Relaxed structures from a DFT study of Ge (Fd-3m) with C on 0.463% of the Ge sites (2.0×10²⁰ cm⁻³); periodic array of neutral dopants, at the undoped r2SCAN lattice

They can include metastable forms, forms that only their symmetry keeps from distorting, and reference structures, such as a clean host or a free molecule. Many lattices were held, and may come from another functional.

A doped cell (1 C and 215 Ge atoms), relaxed in r2SCAN on the undoped crystal's lattice:
216
Lattice="17.0294 0 0 0 17.0294 0 0 0 17.0294" pbc="T T T"
Ge 0.637 0.721 0.637
Ge 12.136 0.698 0.637
Ge 14.912 3.475 0.637
Ge 14.889 14.974 0.637
Ge 6.386 0.71 0.707
Ge 3.547 3.548 0.71
Ge 9.235 3.542 0.703
Ge 0.71 6.385 0.71
Ge 6.387 6.384 0.707
Ge 12.069 6.376 0.703
Ge 3.546 9.226 0.707
Ge 9.226 9.223 0.707
Ge 14.901 9.224 0.707
Ge 0.703 12.073 0.703
Ge 6.385 12.064 0.707
Ge 12.062 12.063 0.71
Ge 3.537 14.907 0.703
Ge 9.225 14.9 0.71
Ge 4.965 2.128 2.126
Ge 10.693 2.123 2.079
Ge 16.324 2.133 2.124
Ge 13.487 4.917 2.079
Ge 2.129 4.967 2.129
Ge 7.81 4.962 2.124
Ge 4.967 7.805 2.127
Ge 10.648 7.8 2.124
Ge 16.319 7.803 2.126
Ge 2.124 10.648 2.124
Ge 7.805 10.643 2.127
Ge 13.482 10.646 2.126
Ge 4.962 13.486 2.124
Ge 10.643 13.481 2.129
Ge 16.314 13.531 2.079
Ge 2.079 16.325 2.079
Ge 7.807 16.321 2.126
Ge 13.478 16.316 2.124
Ge 3.519 0.709 3.519
Ge 9.253 0.71 3.519
Ge 14.901 0.71 3.537
Ge 0.71 3.548 3.547
Ge 6.387 3.545 3.546
Ge 12.069 3.542 3.537
Ge 3.547 6.385 3.547
Ge 9.226 6.385 3.546
Ge 14.9 6.357 3.519
Ge 0.707 9.226 3.546
Ge 6.386 9.224 3.547
Ge 12.065 9.223 3.546
Ge 3.546 12.064 3.546
Ge 9.225 12.063 3.547
Ge 14.901 12.091 3.519
Ge 0.703 14.907 3.537
Ge 6.385 14.904 3.546
Ge 12.062 14.9 3.547
Ge 2.126 2.128 4.965
Ge 7.819 2.125 4.953
Ge 13.485 2.125 4.963
Ge 4.967 4.966 4.967
Ge 10.648 4.962 4.962
Ge 16.319 4.964 4.965
Ge 2.127 7.805 4.967
Ge 7.806 7.805 4.966
Ge 13.486 7.792 4.953
Ge 4.966 10.644 4.966
Ge 10.645 10.643 4.967
Ge 16.316 10.657 4.953
Ge 2.124 13.486 4.962
Ge 7.805 13.483 4.967
Ge 13.482 13.485 4.965
Ge 4.953 16.324 4.953
Ge 10.647 16.321 4.965
Ge 16.317 16.323 4.963
Ge 0.707 0.71 6.386
Ge 6.386 0.71 6.386
Ge 12.065 0.71 6.386
Ge 3.546 3.545 6.387
Ge 9.226 3.545 6.385
Ge 14.901 3.545 6.386
Ge 0.707 6.384 6.387
Ge 6.386 6.385 6.386
Ge 12.065 6.384 6.385
Ge 3.547 9.224 6.386
Ge 9.226 9.224 6.386
Ge 14.901 9.224 6.386
Ge 0.707 12.064 6.385
Ge 6.386 12.064 6.386
Ge 12.065 12.064 6.387
Ge 3.546 14.904 6.385
Ge 9.226 14.904 6.387
Ge 14.901 14.903 6.386
Ge 4.953 2.125 7.819
Ge 10.647 2.128 7.807
Ge 16.317 2.125 7.809
Ge 2.124 4.962 7.81
Ge 7.805 4.966 7.805
Ge 13.482 4.964 7.807
Ge 4.966 7.805 7.806
Ge 10.645 7.805 7.805
Ge 16.316 7.792 7.819
Ge 2.127 10.643 7.805
Ge 7.806 10.644 7.806
Ge 13.486 10.657 7.819
Ge 4.967 13.483 7.805
Ge 10.648 13.486 7.81
Ge 16.319 13.485 7.807
Ge 2.126 16.321 7.807
Ge 7.819 16.324 7.819
Ge 13.485 16.323 7.809
Ge 14.901 0.71 9.235
Ge 0.703 3.542 9.235
Ge 6.385 3.545 9.226
Ge 12.062 3.548 9.225
Ge 3.546 6.385 9.226
Ge 9.225 6.385 9.225
Ge 0.707 9.223 9.226
Ge 6.386 9.224 9.226
Ge 12.065 9.226 9.226
Ge 3.547 12.063 9.225
Ge 9.226 12.064 9.226
Ge 0.71 14.9 9.225
Ge 6.387 14.904 9.226
Ge 12.069 14.907 9.235
Ge 3.519 0.71 9.253
Ge 9.253 0.709 9.253
Ge 14.901 6.357 9.253
Ge 14.9 12.091 9.253
Ge 7.807 2.128 10.647
Ge 13.478 2.133 10.649
Ge 4.962 4.962 10.648
Ge 10.643 4.967 10.643
Ge 2.124 7.8 10.648
Ge 7.805 7.805 10.645
Ge 13.482 7.803 10.647
Ge 4.967 10.643 10.645
Ge 10.648 10.648 10.648
Ge 16.319 10.646 10.647
Ge 2.129 13.481 10.643
Ge 7.81 13.486 10.648
Ge 4.965 16.321 10.647
Ge 16.324 16.316 10.649
Ge 2.079 2.123 10.693
Ge 16.314 4.917 10.693
Ge 13.487 13.531 10.693
Ge 10.693 16.325 10.693
Ge 0.637 0.698 12.136
Ge 6.386 0.71 12.065
Ge 12.136 0.721 12.136
Ge 3.537 3.542 12.069
Ge 9.225 3.548 12.062
Ge 14.889 3.475 12.136
Ge 0.703 6.376 12.069
Ge 6.385 6.384 12.065
Ge 12.062 6.385 12.062
Ge 3.546 9.223 12.065
Ge 9.226 9.226 12.065
Ge 14.901 9.224 12.065
Ge 0.71 12.063 12.062
Ge 6.387 12.064 12.065
Ge 12.069 12.073 12.069
Ge 3.547 14.9 12.062
Ge 9.235 14.907 12.069
Ge 14.912 14.974 12.136
Ge 4.963 2.125 13.485
Ge 10.649 2.133 13.478
Ge 2.079 4.917 13.487
Ge 7.807 4.964 13.482
Ge 13.478 4.962 13.478
Ge 4.953 7.792 13.486
Ge 10.647 7.803 13.482
Ge 16.317 7.801 13.485
Ge 2.126 10.646 13.482
Ge 13.485 10.647 13.485
Ge 7.819 10.657 13.486
Ge 4.965 13.485 13.482
Ge 10.693 13.531 13.487
Ge 16.324 13.487 13.478
Ge 2.124 16.316 13.478
Ge 7.809 16.323 13.485
Ge 16.119 1.928 13.683
Ge 13.683 16.521 13.683
Ge 3.537 0.71 14.901
Ge 9.235 0.71 14.901
C 14.901 0.71 14.901
Ge 0.637 3.475 14.912
Ge 6.386 3.545 14.901
Ge 12.136 3.475 14.889
Ge 3.519 6.357 14.9
Ge 9.253 6.357 14.901
Ge 14.901 6.376 14.901
Ge 0.707 9.224 14.901
Ge 6.386 9.224 14.901
Ge 12.065 9.224 14.901
Ge 3.519 12.091 14.901
Ge 9.253 12.091 14.9
Ge 14.901 12.073 14.901
Ge 6.386 14.903 14.901
Ge 0.637 14.974 14.889
Ge 12.136 14.974 14.912
Ge 13.683 1.928 16.119
Ge 16.119 16.521 16.119
Ge 2.124 2.133 16.324
Ge 7.809 2.125 16.317
Ge 10.693 4.917 16.314
Ge 4.965 4.964 16.319
Ge 16.324 4.962 16.324
Ge 2.126 7.803 16.319
Ge 7.819 7.792 16.316
Ge 13.485 7.801 16.317
Ge 10.647 10.646 16.319
Ge 16.317 10.647 16.317
Ge 4.953 10.657 16.316
Ge 2.079 13.531 16.314
Ge 7.807 13.485 16.319
Ge 13.478 13.487 16.324
Ge 4.963 16.323 16.317
Ge 10.649 16.316 16.324
